Monoclinic Nb2W2S3Se4Te from first principles

This crystal was derived from W4S3Se4Te (Cm; itself made from WSe2 by substitution) by replacing 50% of the W by Nb in an ordered pattern.

Method
The geometry is from r2SCAN+D3(BJ) (VASP, 450 eV cutoff) under symmetry constraints. Values from rev-vdW-DF2 (VASP) follow a separate relaxation.

Computing times, on virtual CPUs of a shared AMD EPYC server
Method | k-points | One run
r2SCAN+D3(BJ) (VASP) | 9×5×9 | 3.6 min on 16 CPUs
rev-vdW-DF2 (VASP) | 9×5×9 | 3.4 min on 12 CPUs
r2SCAN+rVV10 (VASP) | 9×5×9 | 10 min on 6 CPUs
HSE06 (VASP) | 5×3×5 | 40 min on 16 CPUs
One run is the wall time to compute the 12-atom cell from scratch, at fixed geometry with those k-points, plus any analysis of its bands, orbitals and charges, which differs between methods.

The formation energy's elemental references include the S8 molecule. The density of states is a broadened average over interpolated bands, and can be 20% or more from the value at the Fermi level itself.

Structure
data_Nb2W2S3Se4Te
_symmetry_space_group_name_H-M 'Cm'
_symmetry_Int_Tables_number 8
_cell_length_a 26.274
_cell_length_b 3.366
_cell_length_c 5.829
_cell_angle_alpha 90
_cell_angle_beta 102.65
_cell_angle_gamma 90
loop_
_atom_site_label
_atom_site_fract_x
_atom_site_fract_y
_atom_site_fract_z
S1 0.1901 0 0.5356
S2 0.8161 0 0.4779
S3 0.4315 0 0.0816
Se1 0.938 0 0.5985
Se2 0.0617 0 0.4086
Se3 0.6917 0 0.0326
Se4 0.3065 0 0.9582
Te1 0.5577 0 0.901
W1 0.3733 0 0.7002
Nb1 0.6303 0 0.3276
Nb2 0.8731 0 0.1901
W2 0.1299 0 0.7881

Properties
Property | Method and value
Formation energy (eV/atom) | r2SCAN+D3(BJ) gives −0.846, rev-vdW-DF2 gives −0.782
Volume per atom (Å³) | r2SCAN+D3(BJ) gives 20.96, rev-vdW-DF2 gives 20.90
Density of states within 0.4 eV of E_F (states/eV per atom) | r2SCAN+D3(BJ) gives 0.43, rev-vdW-DF2 gives 0.52

It has no band gap in r2SCAN+D3(BJ), and the states at the Fermi level are mainly Nb d and W d. The tight-binding model GFN1-xTB disagrees on the volume per atom, giving 17.67 Å³.